Cs2AgNi3F12 (R-3m)

The starting structure is that of Cs2LiCr3F12 (R-3m), with Cr replaced by Ni, and Li replaced by Ag.

VASP relaxed the atoms and the lattice in PBE+U, with PBE PAW potentials (F, Ni_pv, Ag, Cs_sv), a 520 eV cutoff, Gaussian smearing of 0.05 eV, U = 6.2 eV on Ni d and 4×4×4 k-points along the computed cell's own vectors. r2SCAN was run once at that geometry, with no U, from the same starting spins. The spins are collinear and spin–orbit coupling is left out, so no moment has an orbital part. An atom's moment is the part within a sphere round it, so the atoms' moments needn't add up to the cell's. In a test, such moments on V to Ni lay typically 0.2 to 0.4 μB from measured ordered moments. In a test, a search of spin orders like the one below ended with antiparallel spins for three in four known antiferromagnets, and with parallel ones for seven in eight ferromagnets.

Computing times, on virtual CPUs of a shared Intel Xeon server
Method | k-points | Work | Runs | Total CPU time
PBE+U (VASP) | 4×4×4 | 1 cell of 18 atoms, relaxed | 10 | 14 h
r2SCAN (VASP) | 4×4×4 | 1 cell of 18 atoms, fixed geometry | 1 | 86 min
A total includes any relaxation, mostly from another method's geometry, and further runs for band edges, spin states, other properties or references, whose cells and meshes can differ.

In a metal, r2SCAN tends to overstate moments. The PBE+U formation energy is against the pure elements, each relaxed by the same method but with no U on Ni. It includes the fitted corrections of Wang et al. (2021) that the Materials Project uses: −0.462 eV for each F and −2.541 eV for each Ni. In a test on known compounds, such values lay typically 0.05 eV per atom from measured enthalpies, and over 0.18 in one case of ten. It doesn't show whether the crystal is stable against other compounds.

Property | Method and value
Net spin moment of the 18-atom cell | PBE+U gives 3.17 μB, r2SCAN gives 3.00 μB
Formation energy | PBE+U gives −2.251 eV/atom
Volume | PBE+U gives 16.13 Å³ per atom

In PBE+U the state given has antiparallel spins that don't cancel, and no gap or one of under 0.1 eV. Its spins started with sizes of 1 μB on Ni. The crystal was first relaxed from a start with parallel spins, and one other pattern of signs was then tried at that geometry. The first state is the one given. The other had antiparallel spins that don't cancel, with a net moment of 1.03 μB for this cell, and lay 115 meV per atom of Ni above it. An order that wasn't tried may lie lower. The relaxation kept the symmetry of the atoms and their starting spins. Any distortions of under 0.02 Å were then averaged out.

The crystal is trigonal (R-3m). Its 18-atom cell in fractional coordinates:
a, b, c = 7.541, 7.541, 7.541 Å; α, β, γ = 58.16°, 58.16°, 58.16°
F 0.9248 0.3121 0.3121
F 0.3405 0.9202 0.9202
F 0.3121 0.3121 0.9248
F 0.9202 0.9202 0.3405
F 0.9202 0.3405 0.9202
F 0.3121 0.9248 0.3121
F 0.0752 0.6879 0.6879
F 0.6595 0.0798 0.0798
F 0.6879 0.6879 0.0752
F 0.0798 0.0798 0.6595
F 0.0798 0.6595 0.0798
F 0.6879 0.0752 0.6879
Ni 0.5 0 0
Ni 0 0 0.5
Ni 0 0.5 0
Ag 0 0 0
Cs 0.3829 0.3829 0.3829
Cs 0.6171 0.6171 0.6171

Spin moments in μB, in the same order of atoms:
PBE+U: −0.04 −0.12 −0.04 −0.12 −0.12 −0.04 −0.04 −0.12 −0.04 −0.12 −0.12 −0.04 1.67 1.67 1.67 −0.81 0.00 0.00
r2SCAN: 0.01 −0.10 0.01 −0.10 −0.10 0.01 0.01 −0.10 0.01 −0.10 −0.10 0.01 1.45 1.45 1.45 −0.86 0.00 0.00